CsTlBr2 (R-3m)

The starting structure is a calculated one from the Alexandria database (agm002041221).

How was it computed?
r2SCAN: meta-GGA DFT (our DFT code), gave the structure
HSE06: hybrid DFT (VASP), at the r2SCAN geometry
PBEsol: plane-wave DFT (our DFT code), relaxed for itself

Computing times, on virtual CPUs of a shared Intel Xeon server
Method | k-points | One run
r2SCAN (our DFT code) | 7×7×7 | 88 s on 1 CPU
PBEsol (our DFT code) | 7×7×7 | 40 s on 1 CPU
TASK (VASP) | 7×7×7 | not given
r2SCAN+rVV10+SOC (our DFT code) | 7×7×7 | 2.4 min on 1 CPU
HSE06 (VASP) | 4×4×4 | not given
DD-RSH-CAM (our DFT code) | 4×4×4 | 3 min on 1 CPU
RPA@r2SCAN (VASP) | n/a | not given
HSE06+BSE (VASP) | 6×6×6 | not given
One run is the wall time to compute the 4-atom cell from scratch, at fixed geometry with those k-points, plus any analysis of its bands, orbitals and charges, which differs between methods. One run of DD-RSH-CAM (our DFT code) leaves out the run for its permittivity. The time of a method with +BSE in its name includes its semilocal bands and screening, but not the run whose gap it borrows. The RPA's time for a cell covers about twenty starts of its program, on the primitive cell and several k-meshes, which count as one run.

Spin-orbit coupling is left out of the properties listed below, though the crystal holds Tl. The formation energy's elemental references include the Br2 molecule.

Where are the atoms?
The crystal is trigonal (R-3m). Its primitive cell in POSCAR format:
CsTlBr2
1.0
-4.9474 0 0
2.4737 -4.2846 0
2.4737 1.4282 8.0577
Br Cs Tl
2 1 1
Direct
0.4842 0.2421 0.7263
0.5158 0.7579 0.2737
0 0 0
0 0.5 0.5

Cs has 6 Br at 3.61 Å; Tl has 6 Br at 3.39 Å.

What is known of its stability?
At 0 K, r2SCAN finds no imaginary vibration at the zone centre. The RPA's numerical error is about 5 meV per atom in a crystal with a clear gap and 15 in one without, or at times three times that, so it doesn't resolve smaller differences. In RPA@r2SCAN (VASP), at the r2SCAN geometry, this crystal's formation energy from the elements is −1.573 eV/atom.

What does the calculation predict?
Property | Method and value
Band gap (eV) | r2SCAN gives 3.63, HSE06 gives 4.12, PBEsol gives 3.04
Formation energy (eV/atom) | r2SCAN gives −1.578, PBEsol gives −1.386
Volume per atom (Å³) | r2SCAN gives 42.70, PBEsol gives 40.48
Mean static permittivity | r2SCAN gives 10.3, PBEsol gives 11.0
Bulk modulus (GPa) | PBEsol gives 17
Harmonic-mean electron mass (m_e) | r2SCAN gives 0.471, PBEsol gives 0.432

In r2SCAN the gap is indirect; the valence edge is mainly Br p and Tl s; the conduction edge is mainly Tl p. TASK in the program VASP disagrees on the band gap, giving 5.36 eV. The hybrid DD-RSH-CAM in our DFT code disagrees on the band gap, giving 5.32 eV. Excitons were added by the Bethe-Salpeter equation (HSE06+BSE, in VASP), on r2SCAN bands moved rigidly to the gap of HSE06. In tests, such excitons' binding energies lay 10 to 90% above those of published calculations. The ions are held still. In a polar crystal their screening weakens the real binding, at times severalfold if it is well under 1 eV. The equation's k-mesh and limited bands can put its refractive index 5% off, or 10% near the absorption edge. HSE06's gap is often 1 to 3 eV too narrow in a wide-gap crystal, and about 1 eV in a thin film, which puts the excitons too low by as much, and an index up to 15% too high. In HSE06+BSE, the lowest direct exciton's binding energy is 0.60 eV, the lowest bright exciton's energy is 3.70 eV and the mean refractive index at 589 nm is 2.09. The binding energy counts from the smallest direct gap, and that exciton is bright.